Relaxed structures: Zn2AlNO2

In Zn2AlNO2, one Al atom in 6 was replaced by Ga or Pb. All runs used one cell of 36 atoms, in which the atoms and the lattice relaxed.

Ga substituting for Al in Zn2AlNO2 (Cmc21), 1 in 6, relaxed in r2SCAN:
36
Lattice="4.7425 -2.7708 -5.1801 -4.7425 -2.7708 -5.1801 0 5.5408 -5.1797" pbc="T T T"
O -1.525 0.944 -12.384
O 1.525 0.944 -12.384
N 0 -1.967 -12.235
Al 0 -1.88 -10.398
Zn -1.512 0.968 -10.357
Zn 1.512 0.968 -10.357
O -1.468 -0.984 -9.818
O 1.468 -0.984 -9.818
O -3.274 1.791 -9.818
O 3.274 1.791 -9.818
N 0 -3.586 -9.694
N 0 1.965 -9.633
Ga 0 -3.623 -7.813
Zn -1.522 -0.955 -7.777
Zn 1.522 -0.955 -7.777
Zn -3.228 1.796 -7.774
Zn 3.228 1.796 -7.774
Al 0 1.888 -7.788
O -3.271 -1.794 -7.239
O 3.271 -1.794 -7.239
O -1.468 0.978 -7.228
O 1.468 0.978 -7.228
N 0 -1.912 -7.026
N 0 3.572 -7.04
Al 0 -1.884 -5.185
Zn -3.215 -1.814 -5.194
Zn 3.215 -1.814 -5.194
Zn -1.512 0.971 -5.182
Zn 1.512 0.971 -5.182
Al 0 3.652 -5.2
O -1.472 -0.976 -4.635
O 1.472 -0.976 -4.635
N 0 1.964 -4.456
Zn -1.501 -0.971 -2.589
Zn 1.501 -0.971 -2.589
Al 0 1.886 -2.615

Ga substituting for Al in Zn2AlNO2 (Cmc21), 1 in 6, relaxed in PBEsol:
36
Lattice="4.7416 -2.7672 -5.1817 -4.7416 -2.7672 -5.1817 0 5.5335 -5.1813" pbc="T T T"
O -1.53 0.94 -12.385
O 1.53 0.94 -12.385
N 0 -1.958 -12.243
Al 0 -1.873 -10.4
Zn -1.51 0.97 -10.363
Zn 1.51 0.97 -10.363
O -1.475 -0.978 -9.817
O 1.475 -0.978 -9.817
O -3.266 1.794 -9.817
O 3.266 1.794 -9.817
N 0 -3.587 -9.7
N 0 1.955 -9.639
Ga 0 -3.621 -7.816
Zn -1.52 -0.956 -7.781
Zn 1.52 -0.956 -7.781
Zn -3.229 1.792 -7.778
Zn 3.229 1.792 -7.778
Al 0 1.881 -7.79
O -3.263 -1.796 -7.238
O 3.263 -1.796 -7.238
O -1.475 0.972 -7.226
O 1.475 0.972 -7.226
N 0 -1.906 -7.034
N 0 3.574 -7.046
Al 0 -1.879 -5.186
Zn -3.216 -1.809 -5.198
Zn 3.216 -1.809 -5.198
Zn -1.51 0.972 -5.186
Zn 1.51 0.972 -5.186
Al 0 3.651 -5.2
O -1.479 -0.97 -4.634
O 1.479 -0.97 -4.634
N 0 1.954 -4.461
Zn -1.5 -0.972 -2.593
Zn 1.5 -0.972 -2.593
Al 0 1.88 -2.614

Pb substituting for Al in Zn2AlNO2 (Cmc21), 1 in 6, spin-polarized, relaxed in r2SCAN:
36
Lattice="4.815 -2.7606 -5.2286 -4.815 -2.7606 -5.2286 0 5.594 -5.2674" pbc="T T T"
N 0 -1.873 -12.427
O -1.84 0.877 -12.37
O 1.84 0.877 -12.37
Al 0 -1.794 -10.589
Zn -1.562 1.025 -10.406
Zn 1.562 1.025 -10.406
N 0 -3.567 -10.087
O -1.478 -0.967 -9.922
O 1.478 -0.967 -9.922
O -3.339 1.875 -9.913
O 3.339 1.875 -9.913
N 0 2.034 -9.744
Pb 0 -3.738 -7.893
Zn -1.549 -0.904 -7.883
Zn 1.549 -0.904 -7.883
Zn -3.232 1.814 -7.864
Zn 3.232 1.814 -7.864
Al 0 1.946 -7.872
O -3.316 -1.746 -7.379
O 3.316 -1.746 -7.379
O -1.466 1.012 -7.319
O 1.466 1.012 -7.319
N 0 3.628 -7.111
N 0 -1.732 -7.039
Zn -3.217 -1.819 -5.332
Zn 3.217 -1.819 -5.332
Zn -1.53 1.014 -5.253
Zn 1.53 1.014 -5.253
Al 0 3.715 -5.264
Al 0 -1.839 -5.194
O -1.502 -0.956 -4.667
O 1.502 -0.956 -4.667
N 0 2.007 -4.529
Al 0 1.932 -2.673
Zn -1.458 -0.952 -2.618
Zn 1.458 -0.952 -2.618

Pb substituting for Al in Zn2AlNO2 (Cmc21), 1 in 6, spin-polarized, relaxed in PBEsol:
36
Lattice="4.808 -2.7652 -5.2313 -4.808 -2.7652 -5.2313 0 5.5846 -5.2604" pbc="T T T"
N 0 -1.886 -12.426
O -1.821 0.866 -12.381
O 1.821 0.866 -12.381
Al 0 -1.802 -10.583
Zn -1.556 1.013 -10.408
Zn 1.556 1.013 -10.408
N 0 -3.584 -10.07
O -1.484 -0.972 -9.918
O 1.484 -0.972 -9.918
O -3.326 1.863 -9.91
O 3.326 1.863 -9.91
N 0 2.013 -9.746
Pb 0 -3.735 -7.892
Zn -1.55 -0.911 -7.885
Zn 1.55 -0.911 -7.885
Zn -3.231 1.798 -7.867
Zn 3.231 1.798 -7.867
Al 0 1.931 -7.87
O -3.304 -1.761 -7.372
O 3.304 -1.761 -7.372
O -1.473 1 -7.311
O 1.473 1 -7.311
N 0 3.622 -7.113
N 0 -1.737 -7.048
Zn -3.214 -1.823 -5.33
Zn 3.214 -1.823 -5.33
Zn -1.526 1.009 -5.252
Zn 1.526 1.009 -5.252
Al 0 3.707 -5.259
Al 0 -1.842 -5.194
O -1.507 -0.956 -4.667
O 1.507 -0.956 -4.667
N 0 1.993 -4.527
Al 0 1.921 -2.666
Zn -1.456 -0.954 -2.625
Zn 1.456 -0.954 -2.625
